Relaxed structures: H2MnOCl2

The amount of P in H2MnOCl2 was varied, by putting it in place of one O atom in cells of 48 and 24 atoms. In each cell the atoms and the lattice relaxed.

P substituting for O in H2MnOCl2 (Pnma), 12.5% P, spin-polarized, relaxed in r2SCAN:
48
Lattice="0.2878 -7.3363 0.1332 9.0399 -0.3491 0.0661 -0.0619 3.4665 11.6889" pbc="T T T"
Mn 7.581 -5.102 0.31
Mn 7.421 -1.432 0.253
Cl 2.973 -4.564 1.238
Cl 2.852 -0.893 1.155
Cl 8.95 -6.858 1.621
Cl 8.805 -3.186 1.557
H 5.231 -4.889 1.717
H 5.073 -1.136 1.712
O 6.004 -1.379 1.84
O 6.125 -5.239 1.863
H 6.261 -1.108 2.735
H 6.384 -4.997 2.769
H 1.813 -1.121 3.202
H 1.897 -4.785 3.277
O 1.538 -1.273 4.123
O 1.637 -4.961 4.198
H 0.632 -0.938 4.212
H 0.708 -4.693 4.293
Cl 4.192 0.688 4.345
Cl 4.312 -2.971 4.461
Cl 7.472 -4.668 4.716
Cl 7.421 -0.97 4.784
Mn 2.973 -1.193 5.698
Mn 3.066 -4.853 5.762
Mn 6.127 0.817 5.909
Mn 6.347 -2.862 6.031
Cl 1.931 -3.034 7.049
Cl 1.9 0.599 6.97
Cl 5.118 -4.737 7.301
Cl 5.05 -1.02 7.264
H 8.712 -3.08 7.544
O 7.767 -2.869 7.633
P 7.835 1.084 7.661
H 8.034 -0.238 8.124
H 7.513 -3.047 8.553
H 6.979 1.426 8.732
H 2.902 0.626 9.09
H 3.057 -3.042 9.171
O 3.153 0.762 10.019
O 3.32 -2.905 10.095
H 4.066 0.447 10.134
H 4.234 -3.22 10.193
Cl 0.376 2.437 10.305
Cl 0.508 -1.236 10.354
Cl 6.502 -3.526 10.681
Cl 6.167 0.125 10.905
Mn 1.719 0.67 11.595
Mn 1.866 -2.992 11.665

P substituting for O in H2MnOCl2 (Pnma), 25% P, spin-polarized, relaxed in r2SCAN (doubtful: the cell's symmetry or starting geometry may have kept it from a lower structure):
24
Lattice="0 -3.5866 0 -9.1866 0 0.1873 0.2352 0 -12.6238" pbc="T T T"
Mn -1.601 -0.897 -12.206
Cl -6.203 -0.897 -11.309
Cl -0.193 -2.69 -11.015
H -3.927 -0.897 -10.653
O -2.961 -0.897 -10.584
H -2.717 -0.897 -9.646
H -7.277 -0.897 -9.269
O -7.485 -0.897 -8.321
H -8.447 -0.897 -8.215
Cl -4.7 -2.69 -8.076
Cl -1.52 -0.897 -7.694
Mn -6.056 -0.897 -6.758
Mn -2.731 -2.69 -6.473
Cl -7.085 -2.69 -5.447
Cl -4.003 -0.897 -5.183
P -1.199 -2.69 -4.305
H -9.056 -2.69 -3.661
H -1.853 -2.69 -3.054
H -6.359 -2.69 -2.488
O -6.217 -2.69 -1.534
H -5.257 -2.69 -1.372
Cl -9.016 -0.897 -1.102
Cl -3.081 -2.69 -0.764
Mn -7.659 -2.69 0.08

P substituting for O in H2MnOCl2 (Pnma), 25% P, spin-polarized, relaxed in PBEsol (doubtful: the cell's symmetry or starting geometry may have kept it from a lower structure):
24
Lattice="0 -3.5465 0 -9.1179 0 0.2025 0.2647 0 -12.109" pbc="T T T"
Mn -1.589 -0.887 -11.785
Cl -6.208 -0.887 -10.741
Cl -0.212 -2.66 -10.603
H -3.959 -0.887 -10.296
O -2.978 -0.887 -10.225
H -2.719 -0.887 -9.273
H -7.189 -0.887 -8.755
O -7.402 -0.887 -7.789
Cl -4.64 -2.66 -7.653
H -8.38 -0.887 -7.678
Cl -1.516 -0.887 -7.459
Mn -5.936 -0.887 -6.318
Mn -2.634 -2.66 -6.147
Cl -6.853 -2.66 -4.924
Cl -3.932 -0.887 -4.887
P -1.206 -2.66 -4.216
H -8.92 -2.66 -3.797
H -1.731 -2.66 -2.892
H -6.329 -2.66 -2.465
O -6.175 -2.66 -1.496
H -5.198 -2.66 -1.34
Cl -8.951 -0.887 -1.119
Cl -3.071 -2.66 -0.875
Mn -7.627 -2.66 0.057
